Ga5Al2N7 (R3m)

This crystal was built from Ga5Al2As7 (R3m; itself made from GaAs by substitution) by replacing As by N.

Method
We optimised the atoms and lattice with plane-wave r2SCAN in our DFT code, keeping the symmetry. We then ran G0W0@r2SCAN (VASP) on the result.

Computing times, on virtual CPUs of a shared AMD EPYC server
Method | k-points | One run
r2SCAN (our DFT code) | 8×8×8 | 2.2 min on 1 CPU
TASK (VASP) | 8×8×8 | not given
HSE06 (our DFT code) | 5×5×5 | 86 s on 2 CPUs
G0W0@r2SCAN (VASP) | 4×4×4 | not given
One run is the wall time to compute the 14-atom cell from scratch, at fixed geometry with those k-points, plus any analysis of its bands, orbitals and charges, which differs between methods.

The G0W0@r2SCAN gap is rough, as its basis and k-mesh aren't fully converged. For the thermal conductivity, force constants were fitted to randomly displaced supercells, with k-meshes of their own, for the phonons' Boltzmann equation with three-phonon, four-phonon and isotope scattering. The crystal is perfect, ordered and at its 0 K volume, and conduction and scattering by electrons are left out. With r2SCAN or PBEsol, half of about 90 measured crystals came within a fifth and nine in ten within a factor of 2, not counting the softest and most anharmonic, for which no value is given. A random alloy can conduct several times less than an ordered one, and tens of times less if its masses differ widely. A learned potential lacks long-range dipole forces, and is typically 10 to 25% from DFT.

Structure
Trigonal, R3m (No. 160, hexagonal axes), with a = 3.155 Å, c = 54.102 Å
Al 3a (0, 0, 0.7144), 3a (0, 0, 0.8570)
Ga 3a (0, 0, 0.0006), 3a (0, 0, 0.4283), 3a (0, 0, 0.1432), 3a (0, 0, 0.5709), 3a (0, 0, 0.2857)
N 3a (0, 0, 0.0368), 3a (0, 0, 0.7492), 3a (0, 0, 0.4642), 3a (0, 0, 0.1794), 3a (0, 0, 0.8918), 3a (0, 0, 0.6068), 3a (0, 0, 0.3217)

Properties
Property | Method and value
Band gap (eV) | r2SCAN gives 2.68, G0W0@r2SCAN gives 3.68
Formation energy (eV/atom) | r2SCAN gives −0.918
Volume per atom (Å³) | r2SCAN gives 11.10
Mean lattice thermal conductivity at 300 K (W/(m K)) | r2SCAN gives 120.3

In r2SCAN the gap is direct; the valence edge is mainly N p; the conduction edge is mainly N s and Ga s. The tight-binding model GFN1-xTB disagrees on the volume per atom, giving 12.76 Å³.

Stability
At 0 K, r2SCAN finds no imaginary vibration at the zone centre.